Relaxed structures: Ag2AlBO4

Films of Ag2AlBO4 with (100) faces were cut to different thicknesses. Each has the bulk's composition, and bare surfaces. The in-plane lattice was held at the bulk's, and all atoms relaxed.

Ag2AlBO4 (I-4), relaxed in r2SCAN+rVV10:
{"group": "I-4", "cell": {"a": 4.823, "c": 7.395}, "sites": [["Ag", "2a", 0, 0, 0], ["Ag", "2d", 0, 0.5, 0.75], ["Al", "2b", 0, 0, 0.5], ["B", "2c", 0, 0.5, 0.25], ["O", "8g", 0.1156, 0.2764, 0.3647]]}

The (100) surface of Ag2AlBO4 (I-4), 4.8 Å film, relaxed in r2SCAN:
16
Lattice="7.427 0 0 0 4.8371 0 0 0 17.5304" pbc="T T F"
Ag 3.109 2.57 6.396
O 3.206 4.633 6.899
O 1.413 1.351 7.131
Ag 4.954 0.789 7.296
B 1.992 0.146 7.688
O 0.975 4.002 7.784
Al 0.396 2.456 7.936
O 6.236 1.989 8.381
O 2.522 0.429 9.149
Al 4.109 4.8 9.594
O 4.689 3.254 9.746
B 5.706 2.273 9.843
Ag 1.241 1.629 10.235
O 5.127 1.067 10.4
O 6.919 2.622 10.632
Ag 6.822 4.686 11.135

The (100) surface of Ag2AlBO4 (I-4), 4.8 Å film, relaxed in PBEsol:
16
Lattice="7.4992 0 0 0 4.7897 0 0 0 17.5304" pbc="T T F"
Ag 3.078 2.555 6.424
O 3.26 4.575 6.954
O 1.434 1.318 7.112
Ag 4.97 0.826 7.286
B 2.025 0.142 7.727
O 1.013 3.951 7.837
Al 0.419 2.402 7.982
O 6.298 1.938 8.357
O 2.548 0.457 9.173
Al 4.169 4.782 9.548
O 4.762 3.234 9.694
B 5.775 2.253 9.804
Ag 1.221 1.569 10.244
O 5.183 1.077 10.419
O 7.01 2.61 10.576
Ag 6.828 4.63 11.106

The (100) surface of Ag2AlBO4 (I-4), 4.8 Å film, relaxed in r2SCAN+rVV10:
16
Lattice="7.3943 0 0 0 4.8236 0 0 0 17.5304" pbc="T T F"
Ag 3.149 2.529 6.477
O 3.18 4.608 6.892
O 1.386 1.333 7.098
Ag 4.958 0.713 7.311
B 1.971 0.143 7.679
O 0.955 3.986 7.812
Al 0.38 2.435 7.916
O 6.205 1.949 8.398
O 2.508 0.462 9.133
Al 4.077 4.8 9.615
O 4.652 3.249 9.719
B 5.668 2.269 9.851
Ag 1.261 1.699 10.22
O 5.083 1.079 10.432
O 6.877 2.627 10.638
Ag 6.846 4.706 11.054

The (100) surface of Ag2AlBO4 (I-4), 7.2 Å film, relaxed in r2SCAN:
24
Lattice="7.427 0 0 0 4.8371 0 0 0 19.9252" pbc="T T F"
Ag 3.158 2.545 6.408
O 3.098 4.695 6.652
O 1.208 1.332 6.91
B 1.971 0.228 7.5
Ag 4.956 0.691 7.477
Al 0.387 2.432 7.909
O 0.976 4.01 7.862
O 2.58 0.7 8.81
O 6.422 1.903 8.801
O 4.746 3.515 9.439
Ag 0.037 0 9.963
Al 3.748 0 9.963
Ag 2.269 2.419 9.963
B 5.501 2.419 9.963
O 4.746 1.322 10.487
O 6.422 2.934 11.124
O 2.58 4.137 11.115
Al 0.387 2.405 12.016
O 0.976 0.827 12.064
Ag 4.956 4.147 12.448
B 1.971 4.609 12.425
O 1.208 3.506 13.015
O 3.098 0.143 13.273
Ag 3.158 2.292 13.518

The (100) surface of Ag2AlBO4 (I-4), 7.2 Å film, relaxed in PBEsol:
24
Lattice="7.4992 0 0 0 4.7897 0 0 0 19.9252" pbc="T T F"
Ag 3.17 2.532 6.459
O 3.136 4.653 6.687
O 1.243 1.34 6.913
B 1.992 0.24 7.522
Ag 4.964 0.718 7.51
O 0.976 3.999 7.894
Al 0.411 2.398 7.974
O 2.608 0.714 8.828
O 6.468 1.849 8.808
O 4.793 3.471 9.404
Ag 0.077 0 9.963
Al 3.804 0 9.963
Ag 2.286 2.395 9.963
B 5.555 2.395 9.963
O 4.793 1.319 10.521
O 6.468 2.941 11.117
O 2.608 4.075 11.098
O 0.976 0.791 12.032
Al 0.411 2.391 11.951
Ag 4.964 4.072 12.415
B 1.992 4.549 12.403
O 1.243 3.45 13.012
O 3.136 0.137 13.238
Ag 3.17 2.258 13.466

The (100) surface of Ag2AlBO4 (I-4), 7.2 Å film, relaxed in r2SCAN+rVV10:
24
Lattice="7.3943 0 0 0 4.8236 0 0 0 19.9252" pbc="T T F"
Ag 3.2 2.514 6.501
O 3.09 4.667 6.669
O 1.2 1.322 6.9
B 1.954 0.221 7.499
Ag 4.962 0.624 7.503
Al 0.374 2.416 7.9
O 0.955 3.996 7.862
O 2.553 0.699 8.813
O 6.389 1.885 8.81
O 4.713 3.503 9.426
Ag 0.043 0 9.963
Al 3.718 0 9.963
Ag 2.236 2.412 9.963
B 5.471 2.412 9.963
O 4.713 1.321 10.499
O 6.389 2.938 11.115
O 2.553 4.125 11.112
Al 0.374 2.407 12.025
O 0.955 0.827 12.063
Ag 4.962 4.2 12.422
B 1.954 4.603 12.426
O 1.2 3.501 13.025
O 3.09 0.156 13.256
Ag 3.2 2.309 13.424

The (100) surface of Ag2AlBO4 (I-4), 7.2 Å film, relaxed in HSE06:
24
Lattice="7.4456 0 0 0 4.8389 0 0 0 19.9252" pbc="T T F"
Ag 3.025 2.563 6.205
O 3.091 4.684 6.631
O 1.205 1.31 6.923
Ag 4.946 0.721 7.43
B 1.995 0.213 7.506
Al 0.407 2.422 7.925
O 1.01 3.992 7.888
O 2.618 0.696 8.797
O 6.449 1.916 8.8
O 4.779 3.518 9.452
Ag 0.026 0 9.963
Al 3.777 0 9.963
Ag 2.34 2.419 9.963
B 5.536 2.419 9.963
O 4.779 1.321 10.474
O 6.449 2.923 11.125
O 2.618 4.143 11.128
O 1.01 0.847 12.037
Al 0.407 2.417 12
B 1.995 4.626 12.42
Ag 4.946 4.117 12.495
O 1.205 3.529 13.003
O 3.091 0.155 13.294
Ag 3.025 2.276 13.721

The (100) surface of Ag2AlBO4 (I-4), 9.6 Å film, relaxed in r2SCAN:
32
Lattice="7.427 0 0 0 4.8371 0 0 0 22.32" pbc="T T F"
Ag 3.155 2.355 6.501
O 3.089 4.495 6.757
O 1.2 1.1 6.985
Ag 4.896 0.495 7.494
B 1.991 0.034 7.625
Al 0.307 2.257 7.835
O 1.018 3.777 7.976
O 6.231 1.85 8.566
O 2.521 0.518 8.959
O 4.589 3.419 9.492
Ag 0.091 0.088 9.945
B 5.534 2.408 9.857
Ag 2.114 2.542 9.944
Al 3.751 4.816 10.106
O 4.881 1.26 10.514
O 6.622 2.918 10.723
O 2.909 4.338 11.597
O 1.168 1.158 11.806
Al 0.037 2.439 12.214
Ag 3.804 2.331 12.375
Ag 5.827 4.714 12.376
B 1.82 0.011 12.463
O 0.875 3.837 12.828
O 6.235 1.9 13.361
O 2.517 0.569 13.754
O 4.732 3.478 14.344
Al 4.02 0.162 14.485
B 5.704 2.384 14.695
Ag 1.183 1.924 14.827
O 4.913 1.318 15.335
O 6.802 2.761 15.563
Ag 6.869 0.064 15.819

The (100) surface of Ag2AlBO4 (I-4), 9.6 Å film, relaxed in PBEsol:
32
Lattice="7.4992 0 0 0 4.7897 0 0 0 22.32" pbc="T T F"
Ag 3.137 2.343 6.537
O 3.125 4.453 6.802
O 1.221 1.094 6.992
Ag 4.901 0.534 7.526
B 2.017 0.052 7.662
Al 0.345 2.209 7.939
O 1.038 3.759 8.051
O 6.282 1.805 8.589
O 2.554 0.568 8.98
O 4.644 3.396 9.472
B 5.589 2.393 9.857
Ag 0.123 0.104 9.963
Ag 2.119 2.538 9.995
Al 3.791 4.776 10.111
O 4.927 1.266 10.549
O 6.682 2.919 10.721
O 2.932 4.265 11.599
O 1.178 1.129 11.771
Al 0.041 2.408 12.209
Ag 5.869 4.647 12.325
Ag 3.872 2.291 12.357
B 1.84 0.002 12.463
O 0.895 3.789 12.848
O 6.303 1.827 13.34
O 2.532 0.589 13.731
O 4.787 3.425 14.269
Al 4.094 0.186 14.381
B 5.767 2.343 14.658
Ag 1.151 1.861 14.795
O 4.971 1.301 15.328
O 6.874 2.732 15.518
Ag 6.887 0.052 15.783

The (100) surface of Ag2AlBO4 (I-4), 9.6 Å film, relaxed in r2SCAN+rVV10:
32
Lattice="7.3943 0 0 0 4.8236 0 0 0 22.32" pbc="T T F"
Ag 3.211 2.329 6.614
O 3.083 4.47 6.779
O 1.197 1.095 6.973
Ag 4.912 0.423 7.529
B 1.976 0.034 7.627
Al 0.303 2.247 7.824
O 0.999 3.771 7.983
O 6.208 1.837 8.579
O 2.494 0.53 8.964
O 4.559 3.411 9.478
Ag 0.083 0.09 9.949
B 5.504 2.401 9.856
Ag 2.079 2.545 9.954
Al 3.721 4.805 10.105
O 4.85 1.259 10.517
O 6.582 2.92 10.728
O 2.884 4.316 11.592
O 1.153 1.153 11.803
Al 0.024 2.43 12.215
Ag 3.78 2.322 12.371
Ag 5.776 4.69 12.366
B 1.807 0.011 12.464
O 0.862 3.824 12.842
O 6.191 1.882 13.356
O 2.51 0.575 13.741
O 4.697 3.464 14.337
Al 4 0.165 14.496
B 5.673 2.378 14.693
Ag 1.215 1.989 14.791
O 4.894 1.316 15.347
O 6.78 2.765 15.541
Ag 6.908 0.083 15.706

The (100) surface of Ag2AlBO4 (I-4), 9.6 Å film, relaxed in HSE06:
32
Lattice="7.4456 0 0 0 4.8389 0 0 0 22.32" pbc="T T F"
Ag 3.012 2.38 6.288
O 3.077 4.495 6.732
O 1.195 1.095 7.012
Ag 4.87 0.56 7.437
B 2.009 0.026 7.63
Al 0.31 2.256 7.867
O 1.042 3.767 7.995
O 6.234 1.859 8.555
O 2.563 0.504 8.947
O 4.605 3.406 9.52
Ag 0.102 0.088 9.944
B 5.56 2.4 9.862
Ag 2.18 2.531 9.919
Al 3.782 4.814 10.114
O 4.919 1.25 10.522
O 6.658 2.907 10.711
O 2.936 4.351 11.609
O 1.197 1.17 11.798
Al 0.059 2.445 12.206
Ag 3.825 2.331 12.376
Ag 5.903 4.728 12.401
B 1.838 0.019 12.458
O 0.882 3.852 12.8
O 6.286 1.915 13.373
O 2.511 0.56 13.765
O 4.764 3.491 14.325
Al 4.032 0.163 14.453
B 5.732 2.394 14.69
Ag 1.147 1.859 14.883
O 4.917 1.324 15.308
O 6.8 2.763 15.588
Ag 6.735 0.039 16.032

The (100) surface of Ag2AlBO4 (I-4), 12.0 Å film, relaxed in r2SCAN:
40
Lattice="7.427 0 0 0 4.8371 0 0 0 24.7149" pbc="T T F"
Ag 3.147 2.479 6.425
O 3.109 4.626 6.682
O 1.192 1.222 6.901
B 1.993 0.163 7.537
Ag 4.931 0.639 7.465
Al 0.353 2.356 7.84
O 1.022 3.904 7.905
O 6.337 1.896 8.678
O 2.556 0.674 8.841
O 4.658 3.47 9.445
Ag 0.029 0.007 9.897
B 5.535 2.445 9.911
Ag 2.021 2.48 10.026
Al 3.725 4.833 9.977
O 4.814 1.286 10.501
O 6.504 2.935 10.933
O 2.713 4.259 11.314
O 0.98 1.066 11.8
B 1.834 0 12.357
Ag 5.649 0 12.357
Al 0.003 2.419 12.357
Ag 3.827 2.419 12.357
O 0.98 3.771 12.915
O 2.713 0.578 13.401
O 6.504 1.902 13.781
O 4.814 3.551 14.214
Al 3.725 0.005 14.737
Ag 2.021 2.357 14.688
B 5.535 2.393 14.804
Ag 0.029 4.83 14.818
O 4.658 1.367 15.27
O 2.556 4.163 15.874
O 6.337 2.942 16.037
O 1.022 0.933 16.81
Al 0.353 2.481 16.875
B 1.993 4.674 17.178
Ag 4.931 4.198 17.25
O 1.192 3.615 17.813
O 3.109 0.211 18.033
Ag 3.147 2.358 18.29

The (100) surface of Ag2AlBO4 (I-4), 12.0 Å film, relaxed in PBEsol:
40
Lattice="7.4992 0 0 0 4.7897 0 0 0 24.7149" pbc="T T F"
Ag 3.14 2.467 6.477
O 3.146 4.581 6.745
O 1.227 1.227 6.927
Ag 4.932 0.67 7.511
B 2.017 0.177 7.587
Al 0.383 2.316 7.94
O 1.026 3.894 7.97
O 6.373 1.847 8.691
O 2.586 0.705 8.885
O 4.699 3.42 9.452
Ag 0.055 0.016 9.918
B 5.595 2.416 9.923
Al 3.771 4.781 10.002
Ag 2.036 2.458 10.066
O 4.881 1.266 10.556
O 6.58 2.926 10.92
O 2.728 4.192 11.329
O 0.987 1.05 11.783
B 1.845 0 12.357
Ag 5.7 0 12.357
Ag 3.878 2.395 12.357
Al 7.49 2.395 12.357
O 0.987 3.739 12.932
O 2.728 0.598 13.386
O 6.58 1.863 13.795
O 4.881 3.524 14.159
Ag 2.036 2.332 14.649
Al 3.771 0.009 14.713
B 5.595 2.374 14.792
Ag 0.055 4.773 14.797
O 4.699 1.37 15.263
O 2.586 4.085 15.83
O 6.373 2.943 16.024
O 1.026 0.896 16.745
Al 0.383 2.473 16.775
B 2.017 4.613 17.128
Ag 4.932 4.119 17.203
O 1.227 3.562 17.788
O 3.146 0.209 17.97
Ag 3.14 2.323 18.238

The (100) surface of Ag2AlBO4 (I-4), 12.0 Å film, relaxed in r2SCAN+rVV10:
40
Lattice="7.3943 0 0 0 4.8236 0 0 0 24.7149" pbc="T T F"
Ag 3.207 2.447 6.547
O 3.108 4.598 6.709
O 1.189 1.21 6.894
B 1.98 0.156 7.543
Ag 4.951 0.56 7.502
Al 0.35 2.339 7.834
O 1.006 3.89 7.912
O 6.314 1.878 8.692
O 2.526 0.678 8.853
O 4.626 3.455 9.432
B 5.505 2.433 9.911
Ag 0.025 4.822 9.902
Ag 1.992 2.478 10.036
Al 3.698 4.817 9.98
O 4.786 1.279 10.507
O 6.463 2.934 10.937
O 2.697 4.242 11.319
O 0.966 1.062 11.797
B 1.818 0 12.357
Ag 5.612 0 12.357
Ag 3.805 2.412 12.357
Al 7.385 2.412 12.357
O 0.966 3.761 12.918
O 2.697 0.582 13.396
O 6.463 1.889 13.778
O 4.786 3.544 14.208
Al 3.698 0.006 14.735
Ag 1.992 2.345 14.679
Ag 0.025 0.001 14.813
B 5.505 2.391 14.804
O 4.626 1.369 15.283
O 2.526 4.146 15.862
O 6.314 2.946 16.022
O 1.006 0.933 16.802
Al 0.35 2.484 16.881
Ag 4.951 4.264 17.213
B 1.98 4.667 17.172
O 1.189 3.613 17.821
O 3.108 0.225 18.005
Ag 3.207 2.376 18.168

The (100) surface of Ag2AlBO4 (I-4), 12.0 Å film, relaxed in HSE06:
40
Lattice="7.4456 0 0 0 4.8389 0 0 0 24.7149" pbc="T T F"
Ag 3.004 2.494 6.223
O 3.09 4.615 6.654
O 1.177 1.2 6.92
Ag 4.906 0.684 7.413
B 2.008 0.145 7.54
Al 0.357 2.345 7.864
O 1.047 3.883 7.933
O 6.344 1.902 8.674
O 2.594 0.665 8.821
O 4.687 3.475 9.465
Ag 0.03 0.015 9.898
B 5.561 2.444 9.916
Ag 2.066 2.469 10.02
Al 3.749 4.834 9.98
O 4.836 1.289 10.505
O 6.539 2.927 10.932
O 2.727 4.264 11.312
O 1 1.066 11.801
B 1.853 0 12.357
Ag 5.683 0 12.357
Al 0.023 2.419 12.357
Ag 3.85 2.419 12.357
O 1 3.773 12.914
O 2.727 0.575 13.403
O 6.539 1.912 13.783
O 4.836 3.55 14.21
Al 3.749 0.005 14.734
Ag 2.066 2.37 14.694
B 5.561 2.394 14.799
Ag 0.03 4.824 14.816
O 4.687 1.364 15.25
O 2.594 4.174 15.894
O 6.344 2.937 16.04
O 1.047 0.956 16.782
Al 0.357 2.494 16.851
B 2.008 4.694 17.175
Ag 4.906 4.155 17.302
O 1.177 3.638 17.795
O 3.09 0.224 18.061
Ag 3.004 2.345 18.492
